Relaxed structures: IrRh8

One point defect at a time was put into IrRh8: Ir-on-Rh antisite (next to 2 Ir and 10 Rh); O interstitial. The perfect cell has 27 atoms. Its lattice was held, and the atoms relaxed.

IrRh8 (I4/mmm), relaxed in PBEsol:
{"group": "I4/mmm", "cell": {"a": 8.03, "c": 3.785}, "sites": [["Ir", "2a", 0, 0, 0], ["Rh", "8h", 0.1655, 0.1655, 0.5], ["Rh", "8i", 0, 0.3327, 0]]}

A neutral Ir-on-Rh antisite (next to 2 Ir and 10 Rh) in IrRh8 (I4/mmm), 27-atom cell, relaxed in r2SCAN:
{"group": "Fmm2", "cell": {"a": 11.413, "b": 11.415, "c": 11.415}, "sites": [["Ir", "4a", 0, 0, 0.0006], ["Ir", "4a", 0, 0, 0.6651], ["Ir", "8d", 0.1662, 0, 0.5004], ["Rh", "4a", 0, 0, 0.3342], ["Rh", "8c", 0, 0.1654, 0.5002], ["Rh", "8c", 0, 0.1657, 0.8332], ["Rh", "8c", 0, 0.1658, 0.1664], ["Rh", "8d", 0.1662, 0, 0.8342], ["Rh", "8d", 0.1663, 0, 0.1655], ["Rh", "16e", 0.1662, 0.166, 0.6664], ["Rh", "16e", 0.1667, 0.1664, 0.3338], ["Rh", "16e", 0.1668, 0.1653, 0.9999]]}

A neutral Ir-on-Rh antisite (next to 2 Ir and 10 Rh) in IrRh8 (I4/mmm), 27-atom cell, relaxed in PBEsol:
{"group": "Fmm2", "cell": {"a": 11.356, "b": 11.356, "c": 11.356}, "sites": [["Ir", "4a", 0, 0, 0.0005], ["Ir", "4a", 0, 0, 0.6654], ["Ir", "8d", 0.1663, 0, 0.5003], ["Rh", "4a", 0, 0, 0.3341], ["Rh", "8c", 0, 0.1656, 0.5002], ["Rh", "8c", 0, 0.1658, 0.8332], ["Rh", "8c", 0, 0.1659, 0.1664], ["Rh", "8d", 0.1663, 0, 0.8341], ["Rh", "8d", 0.1663, 0, 0.1657], ["Rh", "16e", 0.1663, 0.1661, 0.6664], ["Rh", "16e", 0.1667, 0.1664, 0.3337], ["Rh", "16e", 0.1667, 0.1655, 0]]}

A neutral O interstitial in IrRh8 (I4/mmm), 27-atom cell, relaxed in r2SCAN:
28
Lattice="-4.0357 -4.0357 5.7063 -4.0357 4.0357 -5.7063 -4.0357 -4.0357 -5.7063" pbc="T T T"
Rh -8.057 -2.638 -7.645
Rh -9.421 -4.001 -5.738
Rh -6.719 -3.992 -5.742
Rh -6.738 -1.284 -5.743
Rh -9.241 -1.298 -5.621
Rh -4.232 -1.302 -5.608
Rh -10.769 -5.326 -3.838
Rh -8.077 -5.341 -3.85
Rh -5.365 -5.324 -3.839
Rh -5.364 -2.659 -3.838
Rh -8.066 -2.634 -3.847
Rh -5.389 0.043 -3.83
Rh -6.721 -3.791 -2.068
Rh -6.726 1.218 -2.056
Rh -9.411 -6.696 -1.937
Rh -9.428 -3.985 -1.943
Ir -4.02 -3.986 -1.944
Rh -6.739 -1.286 -1.933
Rh -4.031 -1.304 -1.934
O -6.744 -5.315 -0.985
Ir -8.073 -8.039 -0.026
Rh -8.074 -2.631 -0.027
Rh -5.363 -2.648 -0.033
Rh -2.695 -2.65 -0.035
Rh -6.735 -6.693 1.869
Rh -6.717 -3.982 1.88
Ir -4.04 -3.983 1.868
Rh -5.373 -5.329 3.771

A neutral O interstitial in IrRh8 (I4/mmm), 27-atom cell, relaxed in PBEsol:
28
Lattice="-4.015 -4.015 5.6778 -4.015 4.015 -5.6778 -4.015 -4.015 -5.6778" pbc="T T T"
Rh -8.017 -2.626 -7.607
Rh -9.371 -3.98 -5.709
Rh -6.685 -3.971 -5.713
Rh -6.702 -1.279 -5.714
Rh -9.196 -1.292 -5.594
Rh -4.208 -1.294 -5.581
Rh -10.712 -5.3 -3.819
Rh -8.034 -5.313 -3.829
Rh -5.339 -5.298 -3.82
Rh -8.026 -2.622 -3.827
Rh -5.338 -2.644 -3.819
Rh -5.36 0.044 -3.811
Rh -6.688 -3.774 -2.057
Rh -6.69 1.214 -2.044
Rh -9.363 -6.66 -1.927
Rh -9.378 -3.965 -1.933
Ir -4 -3.965 -1.933
Rh -6.703 -1.28 -1.924
Rh -4.011 -1.297 -1.925
O -6.709 -5.288 -0.98
Ir -8.032 -7.997 -0.027
Rh -8.032 -2.619 -0.028
Rh -5.337 -2.634 -0.033
Rh -2.68 -2.636 -0.035
Rh -6.699 -6.658 1.86
Rh -6.684 -3.963 1.869
Ir -4.019 -3.963 1.859
Rh -5.346 -5.302 3.752
